Relaxed structures: MgCeNi2P2

In MgCeNi2P2, every Ni atom was replaced by Ru, Pd or Pt. Each began in the structure of MgCeNi2P2, and the atoms and the lattice relaxed within its symmetry.

MgCeNi2P2 (P-3m1), relaxed in r2SCAN (our DFT code):
{"group": "P-3m1", "cell": {"a": 3.907, "c": 7.069}, "sites": [["Ce", "1a", 0, 0, 0], ["Mg", "1b", 0, 0, 0.5], ["Ni", "2d", "1/3", "2/3", 0.2891], ["P", "2d", "1/3", "2/3", 0.7347]]}

MgCeNi2P2 (P-3m1), relaxed in LDA (our DFT code):
{"group": "P-3m1", "cell": {"a": 3.872, "c": 6.781}, "sites": [["Ce", "1a", 0, 0, 0], ["Mg", "1b", 0, 0, 0.5], ["Ni", "2d", "1/3", "2/3", 0.3019], ["P", "2d", "1/3", "2/3", 0.7332]]}

MgCeNi2P2 (P-3m1), relaxed in N12 (VASP) (doubtful: it relaxed to a cell whose proportions differ from the given one's by over 8%):
{"group": "P-3m1", "cell": {"a": 3.939, "c": 6.497}, "sites": [["Ce", "1a", 0, 0, 0], ["Mg", "1b", 0, 0, 0.5], ["Ni", "2d", "1/3", "2/3", 0.3384], ["P", "2d", "1/3", "2/3", 0.7249]]}

MgCeNi2P2 (P-3m1), relaxed in r2SCAN+rVV10 (our DFT code):
{"group": "P-3m1", "cell": {"a": 3.904, "c": 6.983}, "sites": [["Ce", "1a", 0, 0, 0], ["Mg", "1b", 0, 0, 0.5], ["Ni", "2d", "1/3", "2/3", 0.2923], ["P", "2d", "1/3", "2/3", 0.7339]]}

MgCeRu2P2 (P-3m1), relaxed in PBEsol (GPAW):
{"group": "P-3m1", "cell": {"a": 4.126, "c": 6.528}, "sites": [["Ce", "1a", 0, 0, 0], ["Mg", "1b", 0, 0, 0.5], ["P", "2d", "1/3", "2/3", 0.7278], ["Ru", "2d", "1/3", "2/3", 0.3554]]}

MgCeRu2P2 (P-3m1), relaxed in LDA (our DFT code):
{"group": "P-3m1", "cell": {"a": 4.091, "c": 6.494}, "sites": [["Ce", "1a", 0, 0, 0], ["Mg", "1b", 0, 0, 0.5], ["P", "2d", "1/3", "2/3", 0.7271], ["Ru", "2d", "1/3", "2/3", 0.3561]]}

MgCeRu2P2 (P-3m1), relaxed in N12 (VASP):
{"group": "P-3m1", "cell": {"a": 4.113, "c": 6.507}, "sites": [["Ce", "1a", 0, 0, 0], ["Mg", "1b", 0, 0, 0.5], ["P", "2d", "1/3", "2/3", 0.7253], ["Ru", "2d", "1/3", "2/3", 0.356]]}

MgCeRu2P2 (P-3m1), relaxed in r2SCAN+rVV10 (our DFT code):
{"group": "P-3m1", "cell": {"a": 4.125, "c": 6.597}, "sites": [["Ce", "1a", 0, 0, 0], ["Mg", "1b", 0, 0, 0.5], ["P", "2d", "1/3", "2/3", 0.7247], ["Ru", "2d", "1/3", "2/3", 0.357]]}

MgCeRu2P2 (P-3m1), relaxed in HSE06 (our DFT code):
{"group": "P-3m1", "cell": {"a": 4.113, "c": 6.514}, "sites": [["Ce", "1a", 0, 0, 0], ["Mg", "1b", 0, 0, 0.5], ["P", "2d", "1/3", "2/3", 0.7255], ["Ru", "2d", "1/3", "2/3", 0.3563]]}

MgCePd2P2 (P-3m1), relaxed in PBEsol (GPAW):
{"group": "P-3m1", "cell": {"a": 4.129, "c": 6.888}, "sites": [["Ce", "1a", 0, 0, 0], ["Mg", "1b", 0, 0, 0.5], ["P", "2d", "1/3", "2/3", 0.7577], ["Pd", "2d", "1/3", "2/3", 0.3157]]}

MgCePd2P2 (P-3m1), relaxed in LDA (our DFT code):
{"group": "P-3m1", "cell": {"a": 4.093, "c": 6.813}, "sites": [["Ce", "1a", 0, 0, 0], ["Mg", "1b", 0, 0, 0.5], ["P", "2d", "1/3", "2/3", 0.7561], ["Pd", "2d", "1/3", "2/3", 0.3178]]}

MgCePd2P2 (P-3m1), relaxed in N12 (VASP):
{"group": "P-3m1", "cell": {"a": 4.143, "c": 6.633}, "sites": [["Ce", "1a", 0, 0, 0], ["Mg", "1b", 0, 0, 0.5], ["P", "2d", "1/3", "2/3", 0.7499], ["Pd", "2d", "1/3", "2/3", 0.3339]]}

MgCePd2P2 (P-3m1), relaxed in r2SCAN+rVV10 (our DFT code):
{"group": "P-3m1", "cell": {"a": 4.138, "c": 6.959}, "sites": [["Ce", "1a", 0, 0, 0], ["Mg", "1b", 0, 0, 0.5], ["P", "2d", "1/3", "2/3", 0.7565], ["Pd", "2d", "1/3", "2/3", 0.3147]]}

MgCePd2P2 (P-3m1), relaxed in HSE06 (our DFT code):
{"group": "P-3m1", "cell": {"a": 4.131, "c": 6.937}, "sites": [["Ce", "1a", 0, 0, 0], ["Mg", "1b", 0, 0, 0.5], ["P", "2d", "1/3", "2/3", 0.7629], ["Pd", "2d", "1/3", "2/3", 0.3124]]}

MgCePt2P2 (P-3m1), relaxed in PBEsol (GPAW):
{"group": "P-3m1", "cell": {"a": 4.088, "c": 7.306}, "sites": [["Ce", "1a", 0, 0, 0], ["Mg", "1b", 0, 0, 0.5], ["P", "2d", "1/3", "2/3", 0.7544], ["Pt", "2d", "1/3", "2/3", 0.2839]]}

MgCePt2P2 (P-3m1), relaxed in LDA (our DFT code):
{"group": "P-3m1", "cell": {"a": 4.055, "c": 7.244}, "sites": [["Ce", "1a", 0, 0, 0], ["Mg", "1b", 0, 0, 0.5], ["P", "2d", "1/3", "2/3", 0.7533], ["Pt", "2d", "1/3", "2/3", 0.2848]]}

MgCePt2P2 (P-3m1), relaxed in N12 (VASP) (doubtful: it relaxed to a cell whose proportions differ from the given one's by over 8%):
{"group": "P-3m1", "cell": {"a": 4.122, "c": 6.843}, "sites": [["Ce", "1a", 0, 0, 0], ["Mg", "1b", 0, 0, 0.5], ["P", "2d", "1/3", "2/3", 0.7441], ["Pt", "2d", "1/3", "2/3", 0.3064]]}

MgCePt2P2 (P-3m1), relaxed in r2SCAN+rVV10 (our DFT code):
{"group": "P-3m1", "cell": {"a": 4.092, "c": 7.377}, "sites": [["Ce", "1a", 0, 0, 0], ["Mg", "1b", 0, 0, 0.5], ["P", "2d", "1/3", "2/3", 0.7502], ["Pt", "2d", "1/3", "2/3", 0.2815]]}

MgCePt2P2 (P-3m1), relaxed in HSE06 (our DFT code):
{"group": "P-3m1", "cell": {"a": 4.101, "c": 7.245}, "sites": [["Ce", "1a", 0, 0, 0], ["Mg", "1b", 0, 0, 0.5], ["P", "2d", "1/3", "2/3", 0.7567], ["Pt", "2d", "1/3", "2/3", 0.2816]]}

MgCePd2P2 (P-3m1), held on the lattice of MgCeNi2P2, relaxed in r2SCAN (our DFT code):
{"group": "P-3m1", "cell": {"a": 3.906, "c": 7.073}, "sites": [["Ce", "1a", 0, 0, 0], ["Mg", "1b", 0, 0, 0.5], ["P", "2d", "1/3", "2/3", 0.7628], ["Pd", "2d", "1/3", "2/3", 0.3245]]}

MgCePd2P2 (P-3m1), held on the lattice of MgCeNi2P2, relaxed in PBEsol (GPAW):
{"group": "P-3m1", "cell": {"a": 3.905, "c": 6.876}, "sites": [["Ce", "1a", 0, 0, 0], ["Mg", "1b", 0, 0, 0.5], ["P", "2d", "1/3", "2/3", 0.7629], ["Pd", "2d", "1/3", "2/3", 0.3258]]}

MgCePd2P2 (P-3m1), held on the lattice of MgCeNi2P2, relaxed in LDA (our DFT code):
{"group": "P-3m1", "cell": {"a": 3.873, "c": 6.774}, "sites": [["Ce", "1a", 0, 0, 0], ["Mg", "1b", 0, 0, 0.5], ["P", "2d", "1/3", "2/3", 0.7615], ["Pd", "2d", "1/3", "2/3", 0.3281]]}

MgCePd2P2 (P-3m1), held on the lattice of MgCeNi2P2, relaxed in N12 (VASP) (doubtful: it relaxed to a cell whose proportions differ from the given one's by over 8%):
{"group": "P-3m1", "cell": {"a": 3.939, "c": 6.493}, "sites": [["Ce", "1a", 0, 0, 0], ["Mg", "1b", 0, 0, 0.5], ["P", "2d", "1/3", "2/3", 0.756], ["Pd", "2d", "1/3", "2/3", 0.3348]]}

MgCePd2P2 (P-3m1), held on the lattice of MgCeNi2P2, relaxed in r2SCAN+rVV10 (our DFT code):
{"group": "P-3m1", "cell": {"a": 3.904, "c": 6.983}, "sites": [["Ce", "1a", 0, 0, 0], ["Mg", "1b", 0, 0, 0.5], ["P", "2d", "1/3", "2/3", 0.762], ["Pd", "2d", "1/3", "2/3", 0.3265]]}

MgCePd2P2 (P-3m1), held on the lattice of MgCeNi2P2, relaxed in HSE06 (our DFT code):
{"group": "P-3m1", "cell": {"a": 3.922, "c": 6.829}, "sites": [["Ce", "1a", 0, 0, 0], ["Mg", "1b", 0, 0, 0.5], ["P", "2d", "1/3", "2/3", 0.7643], ["Pd", "2d", "1/3", "2/3", 0.3257]]}
